Crystal record: Ca3Sn2GeF18 (R32)

Ca3Sn2GeF18 was built from SrSnF6 (P312) by replacing 33.3% of the Sn by Ge in an ordered pattern, then replacing Sr by Ca.

VASP relaxed the cell in r2SCAN, with PBE PAW potentials (F, Ca_sv, Ge_d, Sn_d), a 520 eV cutoff, Gaussian smearing of 0.02 eV. That geometry also served for G0W0@r2SCAN (VASP). A copy was also relaxed with PBEsol (GPAW).

Computing times, on virtual CPUs of a shared Intel Xeon server
Method | k-points | One run
r2SCAN (VASP) | 3×3×3 | not given
PBEsol (GPAW) | 3×3×3 | 4.8 min on 8 CPUs
r2SCAN+rVV10 (VASP) | 3×3×3 | not given
HSE06 (VASP) | 2×2×2 | not given
G0W0@r2SCAN (VASP) | 2×2×2 | not given
One run is the wall time to compute the 24-atom cell from scratch, at fixed geometry with those k-points, plus any analysis of its bands, orbitals and charges, which differs between methods.

The G0W0@r2SCAN gap is rough, as its basis and k-mesh aren't fully converged. Optical values are for the mean permittivity over polarisations, from direct transitions, broadened by 0.1 eV or more, and lack excitons, local fields and phonons. They have a k-mesh of their own (4×4×4), which can leave them a few per cent off. For G0W0@r2SCAN they come from the transitions of r2SCAN, all moved by the difference between the direct gaps, which can jump by a few tenths of an eV where that gap changes its k-point or its bands. The onset of absorption is not the band gap. In tests on known crystals, it was typically 23% too low in PBEsol and 8% too low in r2SCAN. In tests on transparent crystals, the index at 589 nm was typically 11% too high in PBEsol and 6% too high in r2SCAN.

data_Ca3Sn2GeF18
_symmetry_space_group_name_H-M 'R32'
_symmetry_Int_Tables_number 155
_cell_length_a 8.977
_cell_length_b 8.977
_cell_length_c 15.104
_cell_angle_alpha 90
_cell_angle_beta 90
_cell_angle_gamma 120
loop_
_atom_site_label
_atom_site_fract_x
_atom_site_fract_y
_atom_site_fract_z
F1 0.1002 0.1884 0.0708
F2 0.1199 0.2071 0.4124
F3 0.2026 0.089 0.2585
Ca1 0 0.6475 0.5
Ge1 0 0 0
Sn1 0 0 0.3376

At 0 K, the machine-learned potential PET-MAD-S 1.6 finds no imaginary vibration at the zone centre.

Band gap (eV): r2SCAN gives 6.45, G0W0@r2SCAN gives 10.17, PBEsol gives 5.52
Formation energy (eV/atom): r2SCAN gives −3.303, PBEsol gives −3.059
Volume per atom (Å³): r2SCAN gives 14.64, PBEsol gives 14.73
Onset of strong absorption (10 per μm), in eV: r2SCAN gives 7.33, G0W0@r2SCAN gives 10.81, PBEsol gives 6.45
Reflectance at 589 nm (%): r2SCAN gives 3.1, G0W0@r2SCAN gives 2.2, PBEsol gives 3.7

In r2SCAN the gap is nearly direct; the valence edge is mainly F p; the conduction edge is mainly Sn s and F p.